Relaxed structures: Ca2Pd6As3

One point defect at a time was put into Ca2Pd6As3: Ca-on-Pd antisite (10-fold site); As-on-Pd antisite (10-fold site). The perfect cell has 33 atoms. Its lattice was held, and the atoms relaxed.

Ca2Pd6As3 (P31m), relaxed in r2SCAN:
{"group": "P31m", "cell": {"a": 7.35, "c": 4.354}, "sites": [["As", "3c", 0, 0.3729, 0.5001], ["Ca", "2b", "1/3", "2/3", 0], ["Pd", "3c", 0, 0.214, 0], ["Pd", "3c", 0, 0.7077, 0.4999]]}

Ca2Pd6As3 (started in P31m), relaxed in PBEsol:
{"group": "P-62m", "cell": {"a": 7.294, "c": 4.305}, "sites": [["As", "3f", 0, 0.625, 0], ["Ca", "2d", "1/3", "2/3", 0.5], ["Pd", "3f", 0, 0.29, 0], ["Pd", "3g", 0, 0.7869, 0.5]]}

A neutral Ca-on-Pd antisite (10-fold site) in Ca2Pd6As3 (P31m), 33-atom cell, relaxed in r2SCAN:
33
Lattice="-7.3497 0 -4.3541 3.6749 6.3651 -4.3541 3.6749 -6.3651 -4.3541" pbc="T T T"
As 2.828 0 -10.868
As -1.331 -2.386 -10.795
As -1.331 2.386 -10.795
Ca -3.643 -2.136 -8.703
Ca 3.538 -2.142 -8.717
Pd -0.735 -1.35 -8.686
Pd 1.598 0 -8.711
Pd -0.735 1.35 -8.686
Ca -3.643 2.136 -8.703
Ca 3.538 2.142 -8.717
As 2.364 -3.972 -6.566
As -1.322 -2.376 -6.552
As -4.489 0 -6.584
As -1.322 2.376 -6.552
As 2.364 3.972 -6.566
Pd -2.565 -4.473 -6.486
Pd 1.109 -1.862 -6.531
Pd -2.051 0 -6.536
As 2.763 0 -6.524
Pd 5.217 0 -6.459
Pd 1.109 1.862 -6.531
Pd -2.565 4.473 -6.486
Ca -3.575 -2.111 -4.35
Pd -0.738 -1.351 -4.378
Ca -6.304 0 -4.397
Pd 1.613 0 -4.364
Pd -0.738 1.351 -4.378
Ca -3.575 2.111 -4.35
Pd 2.528 -4.92 -4.321
Pd 2.528 4.92 -4.321
Pd 1.136 -1.887 -2.268
Pd 1.136 1.887 -2.268
Pd -2.055 0 -2.203

A neutral Ca-on-Pd antisite (10-fold site) in Ca2Pd6As3 (P31m), 33-atom cell, relaxed in PBEsol:
33
Lattice="-7.2939 0 -4.3046 3.647 6.3167 -4.3046 3.647 -6.3167 -4.3046" pbc="T T T"
As -1.337 -2.385 -10.68
As 2.828 0 -10.719
As -1.337 2.385 -10.68
Ca -3.62 -2.121 -8.609
Ca 3.532 -2.128 -8.612
Pd -0.735 -1.336 -8.59
Pd 1.579 0 -8.606
Pd -0.735 1.336 -8.59
Ca -3.62 2.121 -8.609
Ca 3.532 2.128 -8.612
As 2.328 -3.927 -6.493
As -1.326 -2.371 -6.48
Pd 1.088 -1.834 -6.457
As -4.45 0 -6.524
Pd -2.033 0 -6.466
As 2.757 0 -6.452
Pd 1.088 1.834 -6.457
As -1.326 2.371 -6.48
As 2.328 3.927 -6.493
Pd -2.559 -4.454 -6.406
Pd 5.192 0 -6.391
Pd -2.559 4.454 -6.406
Pd 2.553 -4.897 -4.277
Ca -3.553 -2.096 -4.301
Pd -0.739 -1.338 -4.331
Ca -6.204 0 -4.329
Pd 1.588 0 -4.32
Pd -0.739 1.338 -4.331
Ca -3.553 2.096 -4.301
Pd 2.553 4.897 -4.277
Pd 1.104 -1.851 -2.233
Pd -2.024 0 -2.179
Pd 1.104 1.851 -2.233

A neutral As-on-Pd antisite (10-fold site) in Ca2Pd6As3 (P31m), 33-atom cell, relaxed in r2SCAN:
33
Lattice="-7.3497 0 -4.3541 3.6749 6.3651 -4.3541 3.6749 -6.3651 -4.3541" pbc="T T T"
As -1.363 -2.385 -10.874
As -1.363 2.385 -10.874
As 2.816 0 -10.754
Ca 3.672 -2.141 -8.681
Pd -0.787 -1.373 -8.713
Pd 1.554 0 -8.692
Pd -0.787 1.373 -8.713
Ca 3.672 2.141 -8.681
As -4.545 0 -6.637
Pd 5.206 0 -6.563
Pd -2.573 -4.504 -6.537
As 2.297 -3.973 -6.549
As -1.361 -2.383 -6.529
Pd 1.068 -1.859 -6.535
Pd -2.109 0 -6.542
As 2.75 0 -6.542
Pd 1.068 1.859 -6.535
As -1.361 2.383 -6.529
As 2.297 3.973 -6.549
Pd -2.573 4.504 -6.537
Pd 2.942 -4.949 -4.358
Ca -3.718 -2.058 -4.354
Ca 3.679 -2.106 -4.38
Pd -0.798 -1.364 -4.351
Pd 1.555 0 -4.371
Pd -0.798 1.364 -4.351
Ca -3.718 2.058 -4.354
Ca 3.679 2.106 -4.38
Pd 2.942 4.949 -4.358
As -6.073 0 -4.328
Pd 1.093 -1.864 -2.175
Pd 1.093 1.864 -2.175
Pd -2.109 0 -2.141

A neutral As-on-Pd antisite (10-fold site) in Ca2Pd6As3 (P31m), 33-atom cell, relaxed in PBEsol:
33
Lattice="-7.2939 0 -4.3046 3.647 6.3167 -4.3046 3.647 -6.3167 -4.3046" pbc="T T T"
As -1.359 -2.379 -10.746
As -1.359 2.379 -10.746
As 2.812 0 -10.636
Ca 3.64 -2.123 -8.583
Pd -0.777 -1.358 -8.612
Pd 1.537 0 -8.595
Pd -0.777 1.358 -8.612
Ca 3.64 2.123 -8.583
As -4.493 0 -6.561
Pd -2.563 -4.489 -6.468
As 2.276 -3.932 -6.477
As -1.359 -2.38 -6.456
Pd 1.055 -1.838 -6.462
Pd -2.076 0 -6.468
As 2.74 0 -6.467
Pd 5.182 0 -6.487
Pd 1.055 1.838 -6.462
As -1.359 2.38 -6.456
As 2.276 3.932 -6.477
Pd -2.563 4.489 -6.468
Pd 2.905 -4.92 -4.306
Ca 3.65 -2.09 -4.33
Ca -3.684 -2.039 -4.304
Pd -0.786 -1.35 -4.304
As -6.027 0 -4.286
Pd 1.538 0 -4.32
Pd -0.786 1.35 -4.304
Ca -3.684 2.039 -4.304
Ca 3.65 2.09 -4.33
Pd 2.905 4.92 -4.306
Pd 1.079 -1.832 -2.143
Pd -2.072 0 -2.115
Pd 1.079 1.832 -2.143
